Relaxed structures: MoS2

In MoS2, one S atom in 32 (site 2 of 2) was replaced by Sb or I. All runs used one cell of 48 atoms, in which the atoms and the lattice relaxed.

MoS2 (R3m), relaxed in r2SCAN+D3(BJ)-ATM:
{"group": "R3m", "cell": {"a": 3.175, "c": 18.671}, "sites": [["Mo", "3a", 0, 0, 0], ["S", "3a", 0, 0, 0.2502], ["S", "3a", 0, 0, 0.4165]]}

Sb substituting for S (site 2 of 2) in MoS2 (R3m), 1 in 32, relaxed in r2SCAN+D3(BJ):
{"group": "R3m", "cell": {"a": 12.745, "c": 18.361}, "sites": [["Mo", "3a", 0, 0, 0.7512], ["Mo", "9b", 0.0006, 0.5003, 0.7498], ["Mo", "9b", 0.0854, 0.1708, 0.4167], ["Mo", "9b", 0.1665, 0.0832, 0.0841], ["Mo", "18c", 0.0008, 0.2501, 0.7511], ["S", "3a", 0, 0, 0.4972], ["S", "9b", 0, 0.5, 0.3333], ["S", "9b", 0.0829, 0.1659, 0.9994], ["S", "9b", 0.0836, 0.1672, 0.1673], ["S", "9b", 0.1662, 0.0831, 0.667], ["S", "9b", 0.1667, 0.0834, 0.8353], ["S", "9b", 0.1668, 0.3336, 0.8353], ["S", "18c", 0.0002, 0.2519, 0.3327], ["S", "18c", 0.0833, 0.4157, 0.1679], ["Sb", "3a", 0, 0, 0.3099]]}

Sb substituting for S (site 2 of 2) in MoS2 (R3m), 1 in 32, relaxed in rVV10:
{"group": "R3m", "cell": {"a": 12.932, "c": 18.534}, "sites": [["Mo", "3a", 0, 0, 0.7513], ["Mo", "9b", 0.0004, 0.5002, 0.7497], ["Mo", "9b", 0.0855, 0.1709, 0.4172], ["Mo", "9b", 0.1665, 0.0833, 0.0837], ["Mo", "18c", 0.0008, 0.2501, 0.7511], ["S", "3a", 0, 0, 0.498], ["S", "9b", 0.0003, 0.5002, 0.3327], ["S", "9b", 0.0831, 0.1662, 0.9986], ["S", "9b", 0.0836, 0.1672, 0.1672], ["S", "9b", 0.1662, 0.0831, 0.6666], ["S", "9b", 0.1667, 0.0833, 0.8358], ["S", "9b", 0.1669, 0.3338, 0.8356], ["S", "18c", 0.0004, 0.2517, 0.3324], ["S", "18c", 0.0831, 0.4154, 0.1686], ["Sb", "3a", 0, 0, 0.3094]]}

Sb substituting for S (site 2 of 2) in MoS2 (R3m), 1 in 32, relaxed in r2SCAN+D3(BJ)-ATM:
{"group": "R3m", "cell": {"a": 12.761, "c": 18.571}, "sites": [["Mo", "3a", 0, 0, 0.5013], ["Mo", "9b", 0.0007, 0.5003, 0.4998], ["Mo", "9b", 0.0854, 0.1708, 0.1665], ["Mo", "9b", 0.1664, 0.0832, 0.8342], ["Mo", "18c", 0.0008, 0.2501, 0.5011], ["S", "3a", 0, 0, 0.2461], ["S", "9b", 0.0829, 0.1658, 0.7504], ["S", "9b", 0.0836, 0.1672, 0.9165], ["S", "9b", 0.1662, 0.0831, 0.4179], ["S", "9b", 0.1667, 0.3334, 0.4176], ["S", "9b", 0.1667, 0.0834, 0.5844], ["S", "9b", 0.1668, 0.3335, 0.5844], ["S", "18c", 0.0001, 0.2519, 0.0836], ["S", "18c", 0.0833, 0.4158, 0.9169], ["Sb", "3a", 0, 0, 0.0607]]}

I substituting for S (site 2 of 2) in MoS2 (R3m), 1 in 32, spin-polarized, relaxed in r2SCAN+D3(BJ):
{"group": "R3m", "cell": {"a": 12.729, "c": 18.748}, "sites": [["I", "3a", 0, 0, 0.3093], ["Mo", "3a", 0, 0, 0.7519], ["Mo", "9b", 0.0865, 0.1731, 0.4168], ["Mo", "9b", 0.1665, 0.0833, 0.0834], ["Mo", "9b", 0.1672, 0.3344, 0.0831], ["Mo", "18c", 0.0006, 0.2498, 0.7513], ["S", "3a", 0, 0, 0.495], ["S", "9b", 0.0007, 0.5003, 0.3348], ["S", "9b", 0.0835, 0.167, 0.0005], ["S", "9b", 0.0843, 0.1686, 0.1651], ["S", "9b", 0.1655, 0.0827, 0.6688], ["S", "9b", 0.1668, 0.0834, 0.8344], ["S", "9b", 0.1672, 0.3345, 0.834], ["S", "18c", 0.0011, 0.2542, 0.3342], ["S", "18c", 0.0832, 0.4165, 0.1668]]}

I substituting for S (site 2 of 2) in MoS2 (R3m), 1 in 32, spin-polarized, relaxed in rVV10:
{"group": "R3m", "cell": {"a": 12.915, "c": 18.833}, "sites": [["I", "3a", 0, 0, 0.3085], ["Mo", "3a", 0, 0, 0.7519], ["Mo", "9b", 0.0866, 0.1732, 0.4171], ["Mo", "9b", 0.1666, 0.0833, 0.0831], ["Mo", "9b", 0.1673, 0.3347, 0.0831], ["Mo", "18c", 0.0006, 0.2498, 0.7514], ["S", "3a", 0, 0, 0.496], ["S", "9b", 0.0009, 0.5004, 0.3339], ["S", "9b", 0.0836, 0.1673, 0.9994], ["S", "9b", 0.0843, 0.1686, 0.1656], ["S", "9b", 0.1655, 0.0827, 0.6679], ["S", "9b", 0.1668, 0.0834, 0.8353], ["S", "9b", 0.1673, 0.3347, 0.8347], ["S", "18c", 0.0013, 0.2541, 0.3334], ["S", "18c", 0.0831, 0.4163, 0.1679]]}

I substituting for S (site 2 of 2) in MoS2 (R3m), 1 in 32, spin-polarized, relaxed in r2SCAN+D3(BJ)-ATM:
{"group": "R3m", "cell": {"a": 12.746, "c": 19.006}, "sites": [["I", "3a", 0, 0, 0.3098], ["Mo", "3a", 0, 0, 0.7519], ["Mo", "9b", 0.0865, 0.173, 0.4165], ["Mo", "9b", 0.1665, 0.0832, 0.0836], ["Mo", "9b", 0.1671, 0.3342, 0.0831], ["Mo", "18c", 0.0006, 0.2498, 0.7513], ["S", "3a", 0, 0, 0.4935], ["S", "9b", 0.0005, 0.5003, 0.336], ["S", "9b", 0.0834, 0.1668, 0.0018], ["S", "9b", 0.0842, 0.1685, 0.1643], ["S", "9b", 0.1654, 0.0827, 0.6699], ["S", "9b", 0.1668, 0.0834, 0.8333], ["S", "9b", 0.1672, 0.3344, 0.8329], ["S", "18c", 0.001, 0.2543, 0.3353], ["S", "18c", 0.0834, 0.4167, 0.1656]]}
